Relaxed structures: Nb5Cr

In Nb5Cr, every Cr atom was replaced by V, Mn or Mo. Each began in the structure of Nb5Cr, and the atoms and the lattice relaxed within its symmetry.

Nb5Cr (Cmmm), relaxed in optB86b-vdW (VASP):
{"group": "Cmmm", "cell": {"a": 4.681, "b": 13.417, "c": 3.237}, "sites": [["Cr", "2c", 0, 0.5, 0.5], ["Nb", "2a", 0, 0, 0], ["Nb", "4i", 0, 0.3436, 0], ["Nb", "4j", 0, 0.1659, 0.5]]}

Nb5Cr (Cmmm), relaxed in OFR2 (VASP):
{"group": "Cmmm", "cell": {"a": 4.665, "b": 13.29, "c": 3.216}, "sites": [["Cr", "2c", 0, 0.5, 0.5], ["Nb", "2a", 0, 0, 0], ["Nb", "4i", 0, 0.3438, 0], ["Nb", "4j", 0, 0.1655, 0.5]]}

Nb5Cr (Cmmm), relaxed in HSE12+SOC (our DFT code):
{"group": "Cmmm", "cell": {"a": 4.717, "b": 13.341, "c": 3.21}, "sites": [["Cr", "2c", 0, 0.5, 0.5], ["Nb", "2a", 0, 0, 0], ["Nb", "4i", 0, 0.3489, 0], ["Nb", "4j", 0, 0.1669, 0.5]]}

Nb5V (Cmmm), relaxed in PBEsol (our DFT code):
{"group": "Cmmm", "cell": {"a": 4.59, "b": 13.594, "c": 3.233}, "sites": [["Nb", "2a", 0, 0, 0], ["Nb", "4i", 0, 0.3385, 0], ["Nb", "4j", 0, 0.1643, 0.5], ["V", "2c", 0, 0.5, 0.5]]}

Nb5V (Cmmm), relaxed in r2SCAN+rVV10 (our DFT code):
{"group": "Cmmm", "cell": {"a": 4.617, "b": 13.703, "c": 3.252}, "sites": [["Nb", "2a", 0, 0, 0], ["Nb", "4i", 0, 0.339, 0], ["Nb", "4j", 0, 0.1642, 0.5], ["V", "2c", 0, 0.5, 0.5]]}

Nb5V (Cmmm), relaxed in HSE06 (our DFT code):
{"group": "Cmmm", "cell": {"a": 4.769, "b": 13.13, "c": 3.278}, "sites": [["Nb", "2a", 0, 0, 0], ["Nb", "4i", 0, 0.3412, 0], ["Nb", "4j", 0, 0.1638, 0.5], ["V", "2c", 0, 0.5, 0.5]]}

Nb5V (Cmmm), relaxed in HSE12+SOC (our DFT code) (doubtful: it relaxed to a cell whose proportions differ from the given one's by over 8%):
{"group": "Cmmm", "cell": {"a": 4.789, "b": 13.063, "c": 3.283}, "sites": [["Nb", "2a", 0, 0, 0], ["Nb", "4i", 0, 0.3415, 0], ["Nb", "4j", 0, 0.1635, 0.5], ["V", "2c", 0, 0.5, 0.5]]}

Nb5Mn (Cmmm), relaxed in r2SCAN+rVV10 (our DFT code):
{"group": "Cmmm", "cell": {"a": 4.638, "b": 13.424, "c": 3.202}, "sites": [["Mn", "2c", 0, 0.5, 0.5], ["Nb", "2a", 0, 0, 0], ["Nb", "4i", 0, 0.344, 0], ["Nb", "4j", 0, 0.1657, 0.5]]}

Nb5Mn (Cmmm), relaxed in HSE06 (our DFT code):
{"group": "Cmmm", "cell": {"a": 4.48, "b": 13.933, "c": 3.201}, "sites": [["Mn", "2c", 0, 0.5, 0.5], ["Nb", "2a", 0, 0, 0], ["Nb", "4i", 0, 0.3458, 0], ["Nb", "4j", 0, 0.1676, 0.5]]}

Nb5Mn (Cmmm), relaxed in HSE12+SOC (our DFT code) (doubtful: it relaxed to a cell whose proportions differ from the given one's by over 8%):
{"group": "Cmmm", "cell": {"a": 4.449, "b": 14.092, "c": 3.2}, "sites": [["Mn", "2c", 0, 0.5, 0.5], ["Nb", "2a", 0, 0, 0], ["Nb", "4i", 0, 0.3467, 0], ["Nb", "4j", 0, 0.1686, 0.5]]}

Nb5Mo (Cmmm), relaxed in optB86b-vdW (VASP):
{"group": "Cmmm", "cell": {"a": 4.624, "b": 13.913, "c": 3.27}, "sites": [["Mo", "2c", 0, 0.5, 0.5], ["Nb", "2a", 0, 0, 0], ["Nb", "4i", 0, 0.3381, 0], ["Nb", "4j", 0, 0.1674, 0.5]]}

Nb5Mo (Cmmm), relaxed in OFR2 (VASP):
{"group": "Cmmm", "cell": {"a": 4.585, "b": 13.86, "c": 3.251}, "sites": [["Mo", "2c", 0, 0.5, 0.5], ["Nb", "2a", 0, 0, 0], ["Nb", "4i", 0, 0.3381, 0], ["Nb", "4j", 0, 0.1674, 0.5]]}

Nb5Mo (Cmmm), relaxed in r2SCAN+rVV10 (our DFT code):
{"group": "Cmmm", "cell": {"a": 4.609, "b": 13.896, "c": 3.262}, "sites": [["Mo", "2c", 0, 0.5, 0.5], ["Nb", "2a", 0, 0, 0], ["Nb", "4i", 0, 0.3384, 0], ["Nb", "4j", 0, 0.1676, 0.5]]}

Nb5Mo (Cmmm), relaxed in HSE06 (our DFT code):
{"group": "Cmmm", "cell": {"a": 4.47, "b": 14.22, "c": 3.281}, "sites": [["Mo", "2c", 0, 0.5, 0.5], ["Nb", "2a", 0, 0, 0], ["Nb", "4i", 0, 0.3408, 0], ["Nb", "4j", 0, 0.1698, 0.5]]}

Nb5Mo (Cmmm), relaxed in HSE12+SOC (our DFT code):
{"group": "Cmmm", "cell": {"a": 4.45, "b": 14.288, "c": 3.284}, "sites": [["Mo", "2c", 0, 0.5, 0.5], ["Nb", "2a", 0, 0, 0], ["Nb", "4i", 0, 0.3418, 0], ["Nb", "4j", 0, 0.1708, 0.5]]}
